Relaxed structures: Ta2CoSi2

In Ta2CoSi2, one Co atom in 6 was replaced by Mn, Ni or Pt. All runs used one cell of 30 atoms, in which the atoms and the lattice relaxed.

Ta2CoSi2 (C2/m), relaxed in PBEsol:
{"group": "C2/m", "cell": {"a": 9.547, "b": 3.662, "c": 8.992, "beta": 118.66}, "sites": [["Co", "4i", 0.2139, 0.5, 0.863], ["Si", "4i", 0.0194, 0.5, 0.3809], ["Si", "4i", 0.1427, 0.5, 0.0664], ["Ta", "4i", 0.0159, 0, 0.1797], ["Ta", "4i", 0.1914, 0, 0.6037]]}

Ta2CoSi2 (C2/m), relaxed in HSE06:
{"group": "C2/m", "cell": {"a": 9.614, "b": 3.649, "c": 8.999, "beta": 118.99}, "sites": [["Co", "4i", 0.214, 0.5, 0.8668], ["Si", "4i", 0.0167, 0.5, 0.3796], ["Si", "4i", 0.1425, 0.5, 0.0663], ["Ta", "4i", 0.0176, 0, 0.1803], ["Ta", "4i", 0.1918, 0, 0.6037]]}

Ta2CoSi2 (C2/m), relaxed in HSE12s:
{"group": "C2/m", "cell": {"a": 9.608, "b": 3.639, "c": 8.981, "beta": 119.1}, "sites": [["Co", "4i", 0.2148, 0.5, 0.8697], ["Si", "4i", 0.0155, 0.5, 0.3791], ["Si", "4i", 0.1424, 0.5, 0.0669], ["Ta", "4i", 0.0174, 0, 0.1803], ["Ta", "4i", 0.1921, 0, 0.604]]}

Mn substituting for Co in Ta2CoSi2 (C2/m), 1 in 6, relaxed in r2SCAN:
30
Lattice="-4.7913 -5.5274 0.0072 -4.7913 5.5274 0.0072 4.3422 0 -7.9033" pbc="T T T"
Si 0.611 -3.655 -7.353
Si 0.633 0 -7.376
Si 0.611 3.655 -7.353
Mn -3.109 0 -6.908
Co 1.691 -1.83 -6.837
Co 1.691 1.83 -6.837
Ta -1.108 -1.809 -6.483
Ta -5.88 0 -6.457
Ta -1.108 1.809 -6.483
Si -1.928 -3.675 -4.895
Si -1.942 0 -4.886
Si -1.928 3.675 -4.895
Ta -3.999 -1.846 -4.751
Ta 0.792 0 -4.772
Ta -3.999 1.846 -4.751
Ta -1.235 -1.854 -3.13
Ta -6.02 0 -3.146
Ta -1.235 1.854 -3.13
Si -3.31 -3.696 -2.99
Si -3.306 0 -2.985
Si -3.31 3.696 -2.99
Ta -4.146 -1.848 -1.408
Ta 0.648 0 -1.386
Ta -4.146 1.848 -1.408
Co -2.13 0 -1.056
Co -6.933 -1.837 -1.031
Co -6.933 1.837 -1.031
Si -5.838 0 -0.562
Si -5.87 -3.681 -0.52
Si -5.87 3.681 -0.52

Mn substituting for Co in Ta2CoSi2 (C2/m), 1 in 6, relaxed in PBEsol:
30
Lattice="-4.7639 -5.5274 0.002 -4.7639 5.5274 0.002 4.3088 0 -7.8842" pbc="T T T"
Si 0.639 0 -7.364
Si 0.597 -3.654 -7.341
Si 0.597 3.654 -7.341
Mn -3.105 0 -6.888
Co 1.666 -1.836 -6.799
Co 1.666 1.836 -6.799
Ta -1.11 -1.808 -6.473
Ta -5.857 0 -6.452
Ta -1.11 1.808 -6.473
Si -1.908 -3.675 -4.884
Si -1.922 0 -4.878
Si -1.908 3.675 -4.884
Ta -3.976 -1.839 -4.75
Ta 0.787 0 -4.762
Ta -3.976 1.839 -4.75
Ta -1.234 -1.855 -3.126
Ta -5.992 0 -3.147
Ta -1.234 1.855 -3.126
Si -3.306 -3.695 -2.99
Si -3.304 0 -2.988
Si -3.306 3.695 -2.99
Ta -4.12 -1.85 -1.409
Ta 0.64 0 -1.384
Ta -4.12 1.85 -1.409
Co -2.11 0 -1.088
Co -6.89 -1.829 -1.046
Co -6.89 1.829 -1.046
Si -5.797 0 -0.567
Si -5.85 -3.679 -0.525
Si -5.85 3.679 -0.525

Mn substituting for Co in Ta2CoSi2 (C2/m), 1 in 6, relaxed in HSE06:
30
Lattice="-4.7969 -5.5123 0.0142 -4.7969 5.5123 0.0142 4.3588 0 -7.8776" pbc="T T T"
Si 0.636 -3.644 -7.316
Si 0.627 0 -7.339
Si 0.636 3.644 -7.316
Mn -3.095 0 -6.9
Co 1.721 -1.813 -6.844
Co 1.721 1.813 -6.844
Ta -1.094 -1.8 -6.455
Ta -1.094 1.8 -6.455
Ta -5.873 0 -6.417
Si -1.93 -3.662 -4.88
Si -1.963 0 -4.875
Si -1.93 3.662 -4.88
Ta 0.787 0 -4.752
Ta -4.005 -1.86 -4.718
Ta -4.005 1.86 -4.718
Ta -1.229 -1.84 -3.117
Ta -6.022 0 -3.124
Ta -1.229 1.84 -3.117
Si -3.299 -3.685 -2.967
Si -3.298 0 -2.956
Si -3.299 3.685 -2.967
Ta -4.159 -1.842 -1.398
Ta 0.659 0 -1.381
Ta -4.159 1.842 -1.398
Co -6.948 -1.841 -1.009
Co -2.136 0 -0.993
Co -6.948 1.841 -1.009
Si -5.861 0 -0.556
Si -5.869 -3.666 -0.517
Si -5.869 3.666 -0.517

Mn substituting for Co in Ta2CoSi2 (C2/m), 1 in 6, relaxed in HSE12s:
30
Lattice="-4.7907 -5.4976 0.0155 -4.7907 5.4976 0.0155 4.3554 0 -7.8661" pbc="T T T"
Si 0.634 -3.636 -7.301
Si 0.625 0 -7.327
Si 0.634 3.636 -7.301
Co 1.733 -1.812 -6.86
Mn -3.08 0 -6.89
Co 1.733 1.812 -6.86
Ta -1.091 -1.793 -6.445
Ta -5.867 0 -6.398
Ta -1.091 1.793 -6.445
Si -1.935 -3.65 -4.875
Si -1.964 0 -4.863
Si -1.935 3.65 -4.875
Ta -4.007 -1.862 -4.708
Ta 0.782 0 -4.748
Ta -4.007 1.862 -4.708
Ta -1.223 -1.832 -3.111
Ta -6.017 0 -3.114
Ta -1.223 1.832 -3.111
Si -3.283 -3.676 -2.958
Si -3.283 3.676 -2.958
Si -3.289 0 -2.947
Ta -4.155 -1.84 -1.394
Ta 0.665 0 -1.381
Ta -4.155 1.84 -1.394
Co -6.943 -1.849 -0.991
Co -2.135 0 -0.969
Co -6.943 1.849 -0.991
Si -5.861 0 -0.559
Si -5.855 -3.66 -0.522
Si -5.855 3.66 -0.522

Ni substituting for Co in Ta2CoSi2 (C2/m), 1 in 6, relaxed in r2SCAN:
30
Lattice="-4.7869 -5.4999 0.0022 -4.7869 5.4999 0.0022 4.3301 0 -7.9256" pbc="T T T"
Si 0.641 -3.663 -7.411
Si 0.592 0 -7.403
Si 0.641 3.663 -7.411
Co 1.702 -1.82 -6.866
Co 1.702 1.82 -6.866
Ni -3.116 0 -6.734
Ta -1.081 -1.835 -6.499
Ta -5.855 0 -6.504
Ta -1.081 1.835 -6.499
Si -1.931 -3.67 -4.911
Si -1.902 0 -4.872
Si -1.931 3.67 -4.911
Ta -4.019 -1.849 -4.778
Ta 0.781 0 -4.788
Ta -4.019 1.849 -4.778
Ta -1.227 -1.834 -3.141
Ta -6.031 0 -3.133
Ta -1.227 1.834 -3.141
Si -3.316 -3.663 -3.024
Si -3.32 0 -3.013
Si -3.316 3.663 -3.024
Ta -4.171 -1.829 -1.422
Ta 0.639 0 -1.43
Ta -4.171 1.829 -1.422
Co -6.933 -1.86 -1.11
Co -6.933 1.86 -1.11
Co -2.15 0 -1.05
Si -5.85 -3.668 -0.526
Si -5.921 0 -0.513
Si -5.85 3.668 -0.526

Ni substituting for Co in Ta2CoSi2 (C2/m), 1 in 6, relaxed in PBEsol:
30
Lattice="-4.7593 -5.5002 -0.0019 -4.7593 5.5002 -0.0019 4.2983 0 -7.9108" pbc="T T T"
Si 0.639 -3.665 -7.4
Si 0.587 0 -7.393
Si 0.639 3.665 -7.4
Co 1.68 -1.82 -6.838
Co 1.68 1.82 -6.838
Ni -3.113 0 -6.704
Ta -1.086 -1.835 -6.494
Ta -5.833 0 -6.502
Ta -1.086 1.835 -6.494
Si -1.912 -3.669 -4.904
Si -1.882 0 -4.864
Si -1.912 3.669 -4.904
Ta -3.998 -1.851 -4.775
Ta 0.777 0 -4.782
Ta -3.998 1.851 -4.775
Ta -1.225 -1.832 -3.138
Ta -6 0 -3.133
Ta -1.225 1.832 -3.138
Si -3.311 -3.663 -3.026
Si -3.315 0 -3.014
Si -3.311 3.663 -3.026
Ta -4.145 -1.829 -1.423
Ta 0.639 0 -1.427
Ta -4.145 1.829 -1.423
Co -6.887 -1.861 -1.132
Co -2.133 0 -1.067
Co -6.887 1.861 -1.132
Si -5.822 -3.669 -0.53
Si -5.899 0 -0.516
Si -5.822 3.669 -0.53

Ni substituting for Co in Ta2CoSi2 (C2/m), 1 in 6, relaxed in HSE06:
30
Lattice="-4.7888 -5.4898 0.0068 -4.7888 5.4898 0.0068 4.3395 0 -7.8996" pbc="T T T"
Si 0.657 -3.657 -7.385
Si 0.593 0 -7.372
Si 0.657 3.657 -7.385
Co 1.72 -1.81 -6.868
Co 1.72 1.81 -6.868
Ni -3.109 0 -6.695
Ta -1.068 -1.828 -6.471
Ta -5.844 0 -6.469
Ta -1.068 1.828 -6.471
Si -1.935 -3.661 -4.9
Si -1.902 0 -4.851
Si -1.935 3.661 -4.9
Ta -4.023 -1.851 -4.754
Ta 0.784 0 -4.772
Ta -4.023 1.851 -4.754
Ta -1.219 -1.829 -3.129
Ta -6.031 0 -3.117
Ta -1.219 1.829 -3.129
Si -3.304 -3.657 -3.003
Si -3.314 0 -2.989
Si -3.304 3.657 -3.003
Ta -4.179 -1.826 -1.416
Ta 0.633 0 -1.43
Ta -4.179 1.826 -1.416
Co -6.939 -1.865 -1.091
Co -6.939 1.865 -1.091
Co -2.157 0 -1.01
Si -5.851 -3.658 -0.523
Si -5.943 0 -0.507
Si -5.851 3.658 -0.523

Ni substituting for Co in Ta2CoSi2 (C2/m), 1 in 6, relaxed in HSE12s:
30
Lattice="-4.78 -5.4791 0.0093 -4.78 5.4791 0.0093 4.3355 0 -7.8841" pbc="T T T"
Si 0.665 -3.654 -7.366
Si 0.586 0 -7.351
Si 0.665 3.654 -7.366
Co 1.726 -1.804 -6.878
Co 1.726 1.804 -6.878
Ni -3.104 0 -6.668
Ta -1.067 -1.825 -6.46
Ta -1.067 1.825 -6.46
Ta -5.833 0 -6.45
Si -1.935 -3.652 -4.892
Si -1.935 3.652 -4.892
Si -1.901 0 -4.84
Ta 0.786 0 -4.765
Ta -4.017 -1.853 -4.741
Ta -4.017 1.853 -4.741
Ta -1.212 -1.821 -3.122
Ta -6.016 0 -3.106
Ta -1.212 1.821 -3.122
Si -3.287 -3.651 -2.989
Si -3.303 0 -2.978
Si -3.287 3.651 -2.989
Ta -4.168 -1.823 -1.41
Ta 0.634 0 -1.425
Ta -4.168 1.823 -1.41
Co -6.925 -1.874 -1.076
Co -6.925 1.874 -1.076
Co -2.161 0 -0.982
Si -5.833 -3.654 -0.525
Si -5.951 0 -0.503
Si -5.833 3.654 -0.525

Pt substituting for Co in Ta2CoSi2 (C2/m), 1 in 6, relaxed in r2SCAN:
30
Lattice="-4.8405 -5.5224 -0.0033 -4.8405 5.5224 -0.0033 4.3692 0 -7.9266" pbc="T T T"
Si 0.559 -3.607 -7.454
Si 0.559 3.607 -7.454
Si 0.63 0 -7.403
Co 1.718 -1.837 -6.847
Pt -3.16 0 -6.786
Co 1.718 1.837 -6.847
Ta -1.046 -1.862 -6.479
Ta -5.985 0 -6.522
Ta -1.046 1.862 -6.479
Si -1.96 -3.682 -4.909
Si -1.96 3.682 -4.909
Ta -4.082 -1.891 -4.771
Si -1.845 0 -4.827
Ta 0.812 0 -4.782
Ta -4.082 1.891 -4.771
Ta -6.085 0 -3.164
Ta -1.248 -1.869 -3.136
Ta -1.248 1.869 -3.136
Si -3.349 -3.692 -3.015
Si -3.362 0 -3.041
Si -3.349 3.692 -3.015
Ta -4.217 -1.835 -1.446
Ta 0.586 0 -1.443
Ta -4.217 1.835 -1.446
Co -7.02 -1.832 -1.089
Co -2.192 0 -1.092
Co -7.02 1.832 -1.089
Si -5.871 0 -0.57
Si -5.957 -3.676 -0.538
Si -5.957 3.676 -0.538

Pt substituting for Co in Ta2CoSi2 (C2/m), 1 in 6, relaxed in PBEsol:
30
Lattice="-4.8097 -5.525 -0.0083 -4.8097 5.525 -0.0083 4.3333 0 -7.91" pbc="T T T"
Si 0.551 -3.607 -7.442
Si 0.629 0 -7.391
Si 0.551 3.607 -7.442
Co 1.693 -1.839 -6.814
Pt -3.155 0 -6.769
Co 1.693 1.839 -6.814
Ta -1.052 -1.86 -6.473
Ta -5.962 0 -6.521
Ta -1.052 1.86 -6.473
Si -1.938 -3.683 -4.9
Si -1.938 3.683 -4.9
Ta -4.055 -1.894 -4.77
Si -1.827 0 -4.819
Ta 0.805 0 -4.774
Ta -4.055 1.894 -4.77
Ta -6.051 0 -3.166
Ta -1.245 -1.873 -3.131
Ta -1.245 1.873 -3.131
Si -3.343 -3.695 -3.016
Si -3.356 0 -3.045
Si -3.343 3.695 -3.016
Ta -4.186 -1.837 -1.448
Ta 0.585 0 -1.436
Ta -4.186 1.837 -1.448
Co -6.971 -1.828 -1.107
Co -2.172 0 -1.116
Co -6.971 1.828 -1.107
Si -5.835 0 -0.577
Si -5.931 -3.677 -0.543
Si -5.931 3.677 -0.543

Pt substituting for Co in Ta2CoSi2 (C2/m), 1 in 6, relaxed in HSE06:
30
Lattice="-4.8458 -5.5078 0.0007 -4.8458 5.5078 0.0007 4.3806 0 -7.8995" pbc="T T T"
Si 0.571 -3.591 -7.426
Si 0.634 0 -7.375
Si 0.571 3.591 -7.426
Co 1.733 -1.826 -6.842
Pt -3.152 0 -6.765
Co 1.733 1.826 -6.842
Ta -5.97 0 -6.487
Ta -1.037 -1.856 -6.446
Ta -1.037 1.856 -6.446
Si -1.967 -3.673 -4.897
Si -1.967 3.673 -4.897
Ta -4.083 -1.882 -4.751
Si -1.846 0 -4.806
Ta 0.816 0 -4.766
Ta -4.083 1.882 -4.751
Ta -1.244 -1.865 -3.122
Ta -6.085 0 -3.149
Ta -1.244 1.865 -3.122
Si -3.341 -3.682 -2.994
Si -3.355 0 -3.016
Si -3.341 3.682 -2.994
Ta -4.231 -1.831 -1.442
Ta 0.58 0 -1.441
Ta -4.231 1.831 -1.442
Co -7.035 -1.833 -1.067
Co -2.203 0 -1.063
Co -7.035 1.833 -1.067
Si -5.884 0 -0.567
Si -5.964 -3.668 -0.531
Si -5.964 3.668 -0.531

Pt substituting for Co in Ta2CoSi2 (C2/m), 1 in 6, relaxed in HSE12s:
30
Lattice="-4.8426 -5.4928 0.0034 -4.8426 5.4928 0.0034 4.382 0 -7.8805" pbc="T T T"
Si 0.576 -3.582 -7.405
Si 0.627 0 -7.35
Si 0.576 3.582 -7.405
Co 1.74 -1.818 -6.852
Co 1.74 1.818 -6.852
Pt -3.147 0 -6.739
Ta -5.961 0 -6.467
Ta -1.036 -1.85 -6.429
Ta -1.036 1.85 -6.429
Si -1.973 -3.662 -4.889
Si -1.973 3.662 -4.889
Si -1.846 0 -4.79
Ta 0.819 0 -4.758
Ta -4.081 -1.878 -4.736
Ta -4.081 1.878 -4.736
Ta -1.236 -1.858 -3.112
Ta -6.081 0 -3.135
Ta -1.236 1.858 -3.112
Si -3.327 -3.672 -2.981
Si -3.346 0 -3.001
Si -3.327 3.672 -2.981
Ta -4.228 -1.826 -1.436
Ta 0.582 0 -1.438
Ta -4.228 1.826 -1.436
Co -7.032 -1.841 -1.05
Co -2.209 0 -1.032
Co -7.032 1.841 -1.05
Si -5.891 0 -0.563
Si -5.951 -3.659 -0.53
Si -5.951 3.659 -0.53
